Relaxed structures: Hf3ZrC2N2

Biaxial strain was applied to Hf3ZrC2N2 in the (001) plane. Positive strain is tensile. Indices refer to the conventional cell of the ordered crystal (C2/m). The atoms and the rest of the lattice relaxed, so that the only stress is the imposed one.

Hf3ZrC2N2 (C2/m), relaxed in PBE (VASP):
{"group": "C2/m", "cell": {"a": 10.809, "b": 3.261, "c": 5.644, "beta": 100.01}, "sites": [["C", "4i", 0.1273, 0, 0.3708], ["Hf", "2a", 0, 0, 0], ["Hf", "4i", 0.2492, 0.5, 0.2529], ["N", "4i", 0.1243, 0.5, 0.881], ["Zr", "2d", 0, 0.5, 0.5]]}

Hf3ZrC2N2 (C2/m), -2.4% biaxial strain in the (001) plane, relaxed in PBE (VASP):
{"group": "C2/m", "cell": {"a": 10.55, "b": 3.183, "c": 5.718, "beta": 100.01}, "sites": [["C", "4i", 0.1268, 0, 0.37], ["Hf", "2a", 0, 0, 0], ["Hf", "4i", 0.2496, 0, 0.7466], ["N", "4i", 0.1248, 0.5, 0.8817], ["Zr", "2d", 0, 0.5, 0.5]]}

Hf3ZrC2N2 (C2/m), -1.2% biaxial strain in the (001) plane, relaxed in PBE (VASP):
{"group": "C2/m", "cell": {"a": 10.679, "b": 3.222, "c": 5.679, "beta": 99.98}, "sites": [["C", "4i", 0.1271, 0, 0.3705], ["Hf", "2a", 0, 0, 0], ["Hf", "4i", 0.2498, 0.5, 0.2531], ["N", "4i", 0.1246, 0.5, 0.8813], ["Zr", "2d", 0, 0.5, 0.5]]}

Hf3ZrC2N2 (C2/m), +1.2% biaxial strain in the (001) plane, relaxed in PBE (VASP):
{"group": "C2/m", "cell": {"a": 10.939, "b": 3.3, "c": 5.612, "beta": 100.09}, "sites": [["C", "4i", 0.1275, 0, 0.3711], ["Hf", "2a", 0, 0, 0], ["Hf", "4i", 0.2484, 0.5, 0.2527], ["N", "4i", 0.124, 0.5, 0.8808], ["Zr", "2d", 0, 0.5, 0.5]]}

Hf3ZrC2N2 (C2/m), +2.4% biaxial strain in the (001) plane, relaxed in PBE (VASP):
{"group": "C2/m", "cell": {"a": 11.068, "b": 3.339, "c": 5.584, "beta": 100.22}, "sites": [["C", "4i", 0.1277, 0, 0.3713], ["Hf", "2a", 0, 0, 0], ["Hf", "4i", 0.2476, 0.5, 0.2525], ["N", "4i", 0.1237, 0.5, 0.8808], ["Zr", "2d", 0, 0.5, 0.5]]}

Hf3ZrC2N2 (C2/m), +2.4% biaxial strain in the (001) plane, other dimensions held, relaxed in PBE (VASP):
{"group": "C2/m", "cell": {"a": 11.068, "b": 3.339, "c": 5.648, "beta": 100.24}, "sites": [["C", "4i", 0.1277, 0, 0.371], ["Hf", "2a", 0, 0, 0], ["Hf", "4i", 0.2476, 0.5, 0.253], ["N", "4i", 0.1238, 0.5, 0.8813], ["Zr", "2d", 0, 0.5, 0.5]]}
